Relaxed structures: Na3Sb

In Na3Sb, a fraction x of the Na atoms was replaced by K. Every composition used one cell of 8 atoms with 6 of these sites, and the atoms and the lattice relaxed.

Na3Sb (P63/mmc), relaxed in MS2 (VASP):
{"group": "P6_3/mmc", "cell": {"a": 5.29, "c": 9.41}, "sites": [["Na", "2b", 0, 0, 0.25], ["Na", "4f", "1/3", "2/3", 0.085], ["Sb", "2d", "1/3", "2/3", 0.75]]}

Na3Sb (P63/mmc), relaxed in LDA (CP2K):
{"group": "P6_3/mmc", "cell": {"a": 5.242, "c": 9.322}, "sites": [["Na", "2b", 0, 0, 0.25], ["Na", "4f", "1/3", "2/3", 0.0809], ["Sb", "2d", "1/3", "2/3", 0.75]]}

KNa5Sb2 (P3m1), relaxed in PBEsol (GPAW):
{"group": "P3m1", "cell": {"a": 5.373, "c": 9.865}, "sites": [["K", "1a", 0, 0, 0.9151], ["Na", "1a", 0, 0, 0.5791], ["Na", "1b", "1/3", "2/3", 0.2673], ["Na", "1b", "1/3", "2/3", 0.7165], ["Na", "1c", "2/3", "1/3", 0.0959], ["Na", "1c", "2/3", "1/3", 0.4231], ["Sb", "1a", 0, 0, 0.2619], ["Sb", "1c", "2/3", "1/3", 0.7411]]}

KNa5Sb2 (P3m1), relaxed in LDA (CP2K):
{"group": "P3m1", "cell": {"a": 5.304, "c": 9.706}, "sites": [["K", "1a", 0, 0, 0.9155], ["Na", "1a", 0, 0, 0.5796], ["Na", "1b", "1/3", "2/3", 0.2687], ["Na", "1b", "1/3", "2/3", 0.7122], ["Na", "1c", "2/3", "1/3", 0.0933], ["Na", "1c", "2/3", "1/3", 0.4252], ["Sb", "1a", 0, 0, 0.2627], ["Sb", "1c", "2/3", "1/3", 0.7429]]}

K2NaSb (P63mc), unstable to distortion according to a learned potential, relaxed in PBEsol (GPAW):
{"group": "P6_3mc", "cell": {"a": 5.907, "c": 9.991}, "sites": [["K", "2a", 0, 0, 0.2685], ["K", "2b", "1/3", "2/3", 0.0766], ["Na", "2b", "1/3", "2/3", 0.421], ["Sb", "2b", "1/3", "2/3", 0.734]]}

K2NaSb (P63mc), unstable to distortion according to a learned potential, relaxed in MS2 (VASP):
{"group": "P6_3mc", "cell": {"a": 5.972, "c": 10.069}, "sites": [["K", "2a", 0, 0, 0.2694], ["K", "2b", "1/3", "2/3", 0.0762], ["Na", "2b", "1/3", "2/3", 0.4215], ["Sb", "2b", "1/3", "2/3", 0.733]]}

K2NaSb (P63mc), unstable to distortion according to a learned potential, relaxed in LDA (CP2K):
{"group": "P6_3mc", "cell": {"a": 5.818, "c": 9.837}, "sites": [["K", "2a", 0, 0, 0.2683], ["K", "2b", "1/3", "2/3", 0.0772], ["Na", "2b", "1/3", "2/3", 0.4201], ["Sb", "2b", "1/3", "2/3", 0.7344]]}

K5NaSb2 (P3m1), relaxed in PBEsol (GPAW):
{"group": "P3m1", "cell": {"a": 5.952, "c": 10.347}, "sites": [["K", "1a", 0, 0, 0.9134], ["K", "1b", "1/3", "2/3", 0.2651], ["K", "1b", "1/3", "2/3", 0.7256], ["K", "1c", "2/3", "1/3", 0.0872], ["K", "1c", "2/3", "1/3", 0.424], ["Na", "1a", 0, 0, 0.5708], ["Sb", "1a", 0, 0, 0.263], ["Sb", "1c", "2/3", "1/3", 0.7508]]}

K5NaSb2 (P3m1), relaxed in MS2 (VASP):
{"group": "P3m1", "cell": {"a": 6.017, "c": 10.433}, "sites": [["K", "1a", 0, 0, 0.9126], ["K", "1b", "1/3", "2/3", 0.266], ["K", "1b", "1/3", "2/3", 0.724], ["K", "1c", "2/3", "1/3", 0.0882], ["K", "1c", "2/3", "1/3", 0.4246], ["Na", "1a", 0, 0, 0.5698], ["Sb", "1a", 0, 0, 0.2642], ["Sb", "1c", "2/3", "1/3", 0.7508]]}

K5NaSb2 (P3m1), relaxed in LDA (CP2K):
{"group": "P3m1", "cell": {"a": 5.862, "c": 10.171}, "sites": [["K", "1a", 0, 0, 0.9134], ["K", "1b", "1/3", "2/3", 0.2675], ["K", "1b", "1/3", "2/3", 0.7255], ["K", "1c", "2/3", "1/3", 0.0879], ["K", "1c", "2/3", "1/3", 0.4224], ["Na", "1a", 0, 0, 0.5709], ["Sb", "1a", 0, 0, 0.2619], ["Sb", "1c", "2/3", "1/3", 0.7505]]}

K3Sb (P63/mmc), relaxed in MS2 (VASP):
{"group": "P6_3/mmc", "cell": {"a": 6.073, "c": 10.785}, "sites": [["K", "2b", 0, 0, 0.25], ["K", "4f", "1/3", "2/3", 0.0817], ["Sb", "2d", "1/3", "2/3", 0.75]]}

K3Sb (P63/mmc), relaxed in LDA (CP2K):
{"group": "P6_3/mmc", "cell": {"a": 5.91, "c": 10.46}, "sites": [["K", "2b", 0, 0, 0.25], ["K", "4f", "1/3", "2/3", 0.0825], ["Sb", "2d", "1/3", "2/3", 0.75]]}
